Relaxed structures: Mg2HfO4

One point defect at a time was put into Mg2HfO4: O vacancy; Mg-on-Hf antisite. The perfect cell has 28 atoms. Its lattice was held, and the atoms relaxed.

Mg2HfO4 (I41/amd), relaxed in HSE06 (VASP):
{"group": "I4_1/amd", "origin": 2, "cell": {"a": 6.074, "c": 8.59}, "sites": [["Hf", "4b", 0, 0.25, 0.375], ["Mg", "8c", 0, 0, 0], ["O", "16h", 0, 0.0125, 0.7563]]}

Mg2HfO4 (started in I41/amd), relaxed in PBEsol (VASP):
{"group": "Fd-3m", "origin": 2, "cell": {"a": 8.591}, "sites": [["Hf", "8b", 0.125, 0.125, 0.625], ["Mg", "16c", 0, 0, 0], ["O", "32e", 0.0065, 0.0065, 0.2435]]}

Mg2HfO4 (started in I41/amd), relaxed in r2SCAN (VASP):
{"group": "Fd-3m", "origin": 2, "cell": {"a": 8.583}, "sites": [["Hf", "8b", 0.125, 0.125, 0.625], ["Mg", "16c", 0, 0, 0], ["O", "32e", 0.0067, 0.0067, 0.2433]]}

Mg2HfO4 (started in I41/amd), relaxed in MS-B86bl (VASP):
{"group": "Fd-3m", "origin": 2, "cell": {"a": 8.663}, "sites": [["Hf", "8b", 0.125, 0.125, 0.625], ["Mg", "16c", 0, 0, 0], ["O", "32e", 0.0059, 0.0059, 0.2441]]}

A neutral O vacancy in Mg2HfO4 (I41/amd), 28-atom cell, relaxed in HSE06 (VASP):
27
Lattice="0 -4.2951 -4.2951 0 -4.2951 4.2951 -8.5902 0 0" pbc="T T T"
Hf -8.55 -4.244 -4.244
O -3.289 -5.311 -3.259
O -5.316 -3.262 -3.262
Mg -5.372 -5.369 -3.219
Mg -3.223 -3.212 -3.212
O -1.131 -3.141 -3.141
Hf -6.471 -2.145 -2.145
Mg -5.372 -7.514 -1.074
Mg -7.51 -5.379 -1.084
O -5.421 -5.424 -1.129
Mg -1.064 -3.248 -1.068
O -3.151 -3.145 -1.11
Mg -3.25 -1.056 -1.056
O -3.289 -7.555 -1.016
O -1.024 -5.334 -1.039
O -7.574 -3.303 -1.024
O -5.328 -1.019 -1.019
Hf -4.288 -4.3 -0.005
Mg -1.064 -5.363 1.047
O -7.574 -5.319 0.992
O -1.019 -3.302 0.993
Mg -7.519 -3.234 1.061
O -5.417 -3.177 1.118
O -7.46 -1.143 1.121
O -3.151 -5.405 1.15
Hf -2.14 -2.17 2.125
O -7.46 -3.174 3.153

A neutral O vacancy in Mg2HfO4 (I41/amd), 28-atom cell, relaxed in PBEsol (VASP):
27
Lattice="0 -4.2953 -4.2953 0 -4.2953 4.2953 -8.5905 0 0" pbc="T T T"
Hf -8.548 -4.245 -4.245
O -3.289 -5.309 -3.263
O -5.312 -3.267 -3.267
Mg -3.224 -3.213 -3.213
O -1.133 -3.143 -3.143
Hf -6.472 -2.149 -2.149
Mg -7.512 -5.378 -1.083
O -5.424 -5.427 -1.132
Mg -1.065 -3.245 -1.068
O -3.15 -3.144 -1.113
Mg -3.247 -1.057 -1.057
O -3.289 -7.558 -1.014
O -1.021 -5.329 -1.034
O -7.577 -3.303 -1.018
O -5.328 -1.02 -1.02
Hf -4.29 -4.3 -0.005
O -7.577 -5.314 0.992
O -1.016 -3.301 0.994
Mg -1.065 -5.363 1.051
Mg -7.518 -3.233 1.062
O -5.42 -3.174 1.122
O -7.461 -1.145 1.123
Mg -5.372 -1.074 1.074
O -3.15 -5.408 1.152
Hf -2.139 -2.167 2.128
O -7.461 -3.172 3.15
Mg -5.372 -3.221 3.221

A neutral O vacancy in Mg2HfO4 (I41/amd), 28-atom cell, relaxed in r2SCAN (VASP):
27
Lattice="0 -4.2914 -4.2914 0 -4.2914 4.2914 -8.5828 0 0" pbc="T T T"
Hf -8.541 -4.24 -4.24
O -3.29 -5.302 -3.26
O -5.307 -3.263 -3.263
Mg -5.368 -5.364 -3.216
Mg -3.22 -3.209 -3.209
O -1.135 -3.135 -3.135
Hf -6.467 -2.144 -2.144
Mg -5.368 -7.508 -1.073
Mg -7.504 -5.375 -1.084
O -5.419 -5.423 -1.132
Mg -1.064 -3.246 -1.068
O -3.145 -3.137 -1.111
Mg -3.249 -1.055 -1.055
O -3.29 -7.551 -1.011
O -1.021 -5.327 -1.036
O -7.571 -3.305 -1.019
O -5.321 -1.015 -1.015
Hf -4.284 -4.296 -0.005
Mg -1.064 -5.359 1.045
O -7.571 -5.311 0.987
O -1.014 -3.303 0.989
Mg -7.511 -3.231 1.061
O -5.415 -3.17 1.121
O -7.45 -1.147 1.123
O -3.145 -5.403 1.155
Hf -2.14 -2.169 2.122
O -7.45 -3.168 3.144

A neutral O vacancy in Mg2HfO4 (I41/amd), 28-atom cell, relaxed in MS-B86bl (VASP):
27
Lattice="0 -4.3317 -4.3317 0 -4.3317 4.3317 -8.6633 0 0" pbc="T T T"
Hf -8.626 -4.286 -4.286
O -3.312 -5.36 -3.288
O -5.364 -3.29 -3.29
Mg -5.416 -5.414 -3.248
Mg -3.25 -3.241 -3.241
O -1.135 -3.178 -3.178
Hf -6.522 -2.166 -2.166
Mg -5.416 -7.58 -1.083
O -5.464 -5.468 -1.136
Mg -7.577 -5.422 -1.091
Mg -1.075 -3.265 -1.076
O -3.186 -3.181 -1.121
Mg -3.268 -1.068 -1.068
O -3.312 -7.619 -1.029
O -1.036 -5.378 -1.046
O -7.633 -3.326 -1.034
O -5.375 -1.033 -1.033
Hf -4.328 -4.335 -0.003
O -7.633 -5.365 1.006
O -1.028 -3.32 1.011
Mg -1.075 -5.408 1.066
Mg -7.582 -3.26 1.072
O -5.463 -3.204 1.128
O -7.529 -1.144 1.129
O -3.186 -5.453 1.151
Hf -2.16 -2.183 2.148
O -7.529 -3.203 3.188

A neutral Mg-on-Hf antisite in Mg2HfO4 (I41/amd), 28-atom cell, spin-polarized, relaxed in HSE06 (VASP):
{"group": "P-4m2", "cell": {"a": 6.074, "c": 8.59}, "sites": [["Hf", "1c", 0.5, 0.5, 0.5], ["Hf", "2g", 0, 0.5, 0.2457], ["Mg", "1a", 0, 0, 0], ["Mg", "4j", 0, 0.2529, 0.6237], ["Mg", "4k", 0.2565, 0.5, 0.873], ["O", "4j", 0, 0.2354, 0.3771], ["O", "4j", 0, 0.2762, 0.8685], ["O", "4k", 0.2367, 0.5, 0.6288], ["O", "4k", 0.2649, 0.5, 0.1187]]}

A neutral Mg-on-Hf antisite in Mg2HfO4 (I41/amd), 28-atom cell, spin-polarized, relaxed in PBEsol (VASP):
{"group": "P-4m2", "cell": {"a": 6.074, "c": 8.591}, "sites": [["Hf", "1c", 0.5, 0.5, 0.5], ["Hf", "2g", 0, 0.5, 0.2466], ["Mg", "1a", 0, 0, 0], ["Mg", "4j", 0, 0.2506, 0.6266], ["Mg", "4k", 0.2491, 0.5, 0.8748], ["O", "4j", 0, 0.2379, 0.3806], ["O", "4j", 0, 0.2674, 0.866], ["O", "4k", 0.2367, 0.5, 0.63], ["O", "4k", 0.2652, 0.5, 0.1182]]}

A neutral Mg-on-Hf antisite in Mg2HfO4 (I41/amd), 28-atom cell, spin-polarized, relaxed in r2SCAN (VASP):
{"group": "P-4m2", "cell": {"a": 6.069, "c": 8.583}, "sites": [["Hf", "1c", 0.5, 0.5, 0.5], ["Hf", "2g", 0, 0.5, 0.2455], ["Mg", "1a", 0, 0, 0], ["Mg", "4j", 0, 0.2524, 0.6248], ["Mg", "4k", 0.2541, 0.5, 0.8735], ["O", "4j", 0, 0.2353, 0.3784], ["O", "4j", 0, 0.2725, 0.8675], ["O", "4k", 0.236, 0.5, 0.6294], ["O", "4k", 0.2654, 0.5, 0.118]]}

A neutral Mg-on-Hf antisite in Mg2HfO4 (I41/amd), 28-atom cell, spin-polarized, relaxed in MS-B86bl (VASP):
{"group": "P-4m2", "cell": {"a": 6.126, "c": 8.663}, "sites": [["Hf", "1c", 0.5, 0.5, 0.5], ["Hf", "2g", 0, 0.5, 0.2459], ["Mg", "1a", 0, 0, 0], ["Mg", "4j", 0, 0.2529, 0.6242], ["Mg", "4k", 0.2546, 0.5, 0.8729], ["O", "4j", 0, 0.2363, 0.3772], ["O", "4j", 0, 0.273, 0.8674], ["O", "4k", 0.2374, 0.5, 0.6283], ["O", "4k", 0.2636, 0.5, 0.1187]]}
